Relaxed structures: CaRuO4

One point defect at a time was put into CaRuO4: O vacancy; Ca vacancy; Ca interstitial. The perfect cell has 24 atoms. Its lattice was held, and the atoms relaxed.

A neutral O vacancy in CaRuO4 (I41), 24-atom cell, spin-polarized, relaxed in r2SCAN:
23
Lattice="-2.5969 2.5969 -5.7291 2.5969 -2.5969 -5.7291 -5.1938 -5.1938 0" pbc="T T T"
O -3.424 -3.542 -10.651
O -1.275 -1.774 -10.391
O -3.394 -3.857 -7.798
O -4.059 -1.189 -6.874
O -6.04 -3.809 -6.653
O 0.439 -1.158 -6.698
O -0.86 -3.929 -6.637
Ru -4.896 0.129 -5.908
Ca -2.698 -7.545 -5.692
Ca -2.575 -2.758 -5.662
Ru -0.183 0.14 -5.603
O -3.8 -4.617 -4.864
O -1.439 -0.838 -4.826
O -6.332 -3.521 -4.028
O -1.292 -3.56 -3.781
O -3.686 -1.909 -3.768
O 1.179 -1.904 -3.548
Ru -5.208 -2.468 -3.077
Ca -2.727 -5.18 -2.826
Ca -2.469 -0.007 -2.835
Ru -0.235 -2.642 -2.71
O -4.581 -3.785 -2.011
O -0.969 -1.325 -1.569

A neutral O vacancy in CaRuO4 (I41), 24-atom cell, spin-polarized, relaxed in PBEsol:
23
Lattice="-2.5898 2.5898 -5.6688 2.5898 -2.5898 -5.6688 -5.1797 -5.1797 0" pbc="T T T"
O -3.316 -3.635 -10.487
O -1.304 -1.718 -10.181
O -3.398 -3.842 -7.734
O -3.926 -1.176 -6.808
O -6.051 -3.812 -6.621
O 0.409 -1.169 -6.605
O -0.85 -3.982 -6.513
Ru -4.797 0.125 -5.823
Ca -2.666 -7.449 -5.675
Ca -2.559 -2.781 -5.622
Ru -0.215 0.155 -5.524
O -3.786 -4.623 -4.82
O -1.45 -0.858 -4.753
O -6.335 -3.543 -4.058
O -1.332 -3.562 -3.734
O -3.635 -1.881 -3.743
O 1.147 -1.89 -3.473
Ru -5.233 -2.381 -3.185
Ca -2.784 -5.119 -2.764
Ca -2.436 0 -2.788
Ru -0.25 -2.673 -2.679
O -4.625 -3.714 -2.059
O -0.967 -1.356 -1.515

A neutral Ca vacancy in CaRuO4 (I41), 24-atom cell, spin-polarized, relaxed in r2SCAN:
23
Lattice="-2.5969 2.5969 -5.7291 2.5969 -2.5969 -5.7291 -5.1938 -5.1938 0" pbc="T T T"
O -3.936 -3.414 -10.541
O -1.416 -1.843 -10.548
Ru -2.597 -5.194 -8.567
O -3.363 -3.872 -7.69
O -1.869 -1.218 -7.591
O -0.87 -4.019 -6.679
O 0.87 -1.174 -6.679
O -5.91 -3.842 -6.628
O -4.477 -1.352 -6.628
Ru -5.14 -5.162 -5.742
Ru -0.053 -5.226 -5.742
Ca -2.547 -2.534 -5.721
Ca -2.646 2.534 -5.721
O -3.855 -4.377 -4.812
O -1.181 -0.754 -4.818
O -1.301 -3.372 -3.804
O -6.428 -3.314 -3.802
O -3.959 -1.88 -3.802
O 1.301 -1.822 -3.804
Ca -2.597 -5.194 -2.895
Ru 0 -2.597 -2.866
O -4.428 -3.919 -1.961
O -0.728 -1.379 -1.862

A neutral Ca vacancy in CaRuO4 (I41), 24-atom cell, spin-polarized, relaxed in PBEsol:
23
Lattice="-2.5898 2.5898 -5.6688 2.5898 -2.5898 -5.6688 -5.1797 -5.1797 0" pbc="T T T"
O -3.934 -3.401 -10.422
O -1.406 -1.823 -10.435
Ru -2.59 -5.18 -8.468
O -3.363 -3.852 -7.591
O -1.854 -1.216 -7.51
O -0.875 -4.005 -6.625
O -5.906 -3.83 -6.555
O -4.453 -1.35 -6.555
O 0.875 -1.175 -6.625
Ru -5.124 -5.153 -5.68
Ru -0.056 -5.206 -5.68
Ca -2.551 -2.535 -5.661
Ca -2.629 2.535 -5.661
O -3.835 -4.369 -4.753
O -1.184 -0.766 -4.766
O -1.294 -3.369 -3.771
O -6.411 -3.298 -3.784
O -3.948 -1.882 -3.784
O 1.294 -1.811 -3.771
Ca -2.59 -5.18 -2.848
Ru 0 -2.59 -2.837
O -4.407 -3.917 -1.923
O -0.735 -1.374 -1.841

A neutral Ca interstitial in CaRuO4 (I41), 24-atom cell, spin-polarized, relaxed in r2SCAN:
25
Lattice="-2.5969 2.5969 -5.7291 2.5969 -2.5969 -5.7291 -5.1938 -5.1938 0" pbc="T T T"
Ru -2.597 -2.597 -11.439
O -3.934 -3.402 -10.615
O -1.259 -1.792 -10.615
Ca 0 0 -8.182
O -3.426 -3.873 -7.798
O -1.767 -1.321 -7.798
O -0.988 -4.163 -6.963
O -4.206 -1.031 -6.963
O -5.888 -3.991 -6.418
O 0.694 -1.203 -6.418
Ca -2.597 -2.597 -5.91
Ru 0 0 -5.184
O -3.729 -4.35 -4.71
O -1.465 -0.844 -4.71
O -1.225 -3.397 -4.029
O -3.969 -1.797 -4.029
O -6.184 -3.566 -3.722
O 0.991 -1.628 -3.722
Ca -2.51 -4.96 -2.91
Ca -2.684 -0.234 -2.91
Ru -4.856 -2.551 -2.677
Ru -0.337 -2.643 -2.677
O -4.337 -4.033 -1.87
O -0.857 -1.161 -1.87
Ca 0 0 -0.046

A neutral Ca interstitial in CaRuO4 (I41), 24-atom cell, spin-polarized, relaxed in PBEsol (doubtful):
25
Lattice="-2.5898 2.5898 -5.6688 2.5898 -2.5898 -5.6688 -5.1797 -5.1797 0" pbc="T T T"
Ru -2.59 -2.59 -11.298
O -3.948 -3.398 -10.511
O -1.232 -1.782 -10.511
Ca 0 0 -8.079
O -3.404 -3.861 -7.728
O -1.775 -1.319 -7.728
O -0.997 -4.18 -6.882
O -4.183 -1 -6.882
O -5.888 -3.994 -6.333
O 0.708 -1.186 -6.333
Ca -2.59 -2.59 -5.853
Ru 0 0 -5.078
O -3.714 -4.296 -4.632
O -1.466 -0.884 -4.632
O -1.165 -3.448 -4.03
O -4.015 -1.732 -4.03
O -6.153 -3.616 -3.678
O 0.974 -1.563 -3.678
Ca -2.477 -4.941 -2.877
Ca -2.703 -0.238 -2.877
Ru -4.834 -2.567 -2.671
Ru -0.345 -2.613 -2.671
O -4.311 -4.043 -1.857
O -0.868 -1.136 -1.857
Ca 0 0 -0.068
